Tetragonal YFeF6 from first principles

The starting structure is that of TbCdF6 (P42/m), with Cd replaced by Fe, and Tb replaced by Y.

VASP relaxed the atoms and the lattice in PBE+U, with PBE PAW potentials (F, Fe_pv, Y_sv), a 520 eV cutoff, Gaussian smearing of 0.05 eV, U = 5.3 eV on Fe d and 5×5×3 k-points along the computed cell's own vectors. r2SCAN was run once at that geometry, with no U, from the same starting spins. The spins are collinear and spin–orbit coupling is left out, so no moment has an orbital part. An atom's moment is the part within a sphere round it, so the atoms' moments needn't add up to the cell's. In a test, such moments on V to Ni lay typically 0.2 to 0.4 μB from measured ordered moments. In a test, a search of spin orders like the one below ended with antiparallel spins for three in four known antiferromagnets, and with parallel ones for seven in eight ferromagnets.

Computing times, on virtual CPUs of a shared Intel Xeon server
Method | k-points | Work | Runs | Total CPU time
PBE+U (VASP) | 5×5×3 | 1 cell of 16 atoms, relaxed | 7 | 52 min
r2SCAN (VASP) | 5×5×3 | 1 cell of 16 atoms, fixed geometry | 1 | 31 min
A total includes any relaxation, mostly from another method's geometry, and further runs for band edges, spin states, other properties or references, whose cells and meshes can differ.

The relaxed crystal lies within 0.1 Å of the higher symmetry P42/mcm. In a test of crystals so near a higher symmetry, about one in twenty had stopped over 1 meV per atom short of its minimum. The PBE+U formation energy is against the pure elements, each relaxed by the same method but with no U on Fe. It includes the fitted corrections of Wang et al. (2021) that the Materials Project uses: −0.462 eV for each F and −2.256 eV for each Fe. In a test on known compounds, such values lay typically 0.05 eV per atom from measured enthalpies, and over 0.18 in one case of ten. It doesn't show whether the crystal is stable against other compounds.

Property | Method and value
Net spin moment of the 16-atom cell | PBE+U gives 10.00 μB, r2SCAN gives 10.00 μB
Formation energy | PBE+U gives −3.514 eV/atom
Volume | PBE+U gives 12.56 Å³ per atom

In PBE+U the state given has parallel spins, and a gap at the computed k-points. Its spins started with sizes of 5 μB on Fe. The crystal was first relaxed from a start with parallel spins, and one other pattern of signs was then tried at that geometry. The first state is the one given. The other had antiparallel spins that cancel, and lay within 1 meV per atom of Fe of it, above or below. So small a difference leaves the true order open. The relaxation kept the symmetry of the atoms and their starting spins. Any distortions of under 0.02 Å were then averaged out.

The crystal is tetragonal (P42/m). Its 16-atom cell in JSON:
{"lattice_angstrom": [[4.9134, 0.0, 0.0], [0.0, 4.9134, 0.0], [0.0, 0.0, 8.3214]], "species": ["F", "F", "F", "F", "F", "F", "F", "F", "F", "F", "F", "F", "Fe", "Fe", "Y", "Y"], "fractional": [[0.7088, 0.2886, 0.5], [0.7114, 0.7088, 0.0], [0.2886, 0.2912, 0.0], [0.2912, 0.7114, 0.5], [0.2084, 0.2114, 0.3447], [0.7886, 0.2084, 0.8447], [0.2114, 0.7916, 0.8447], [0.7916, 0.7886, 0.3447], [0.7916, 0.7886, 0.6553], [0.2114, 0.7916, 0.1553], [0.7886, 0.2084, 0.1553], [0.2084, 0.2114, 0.6553], [0.0, 0.0, 0.5], [0.0, 0.0, 0.0], [0.5, 0.5, 0.75], [0.5, 0.5, 0.25]]}

Spin moments in μB, in the same order of atoms:
PBE+U: 0.07 0.07 0.07 0.07 0.07 0.07 0.07 0.07 0.07 0.07 0.07 0.07 4.45 4.45 0.04 0.04
r2SCAN: 0.09 0.09 0.09 0.09 0.09 0.09 0.09 0.09 0.09 0.09 0.09 0.09 4.32 4.32 0.04 0.04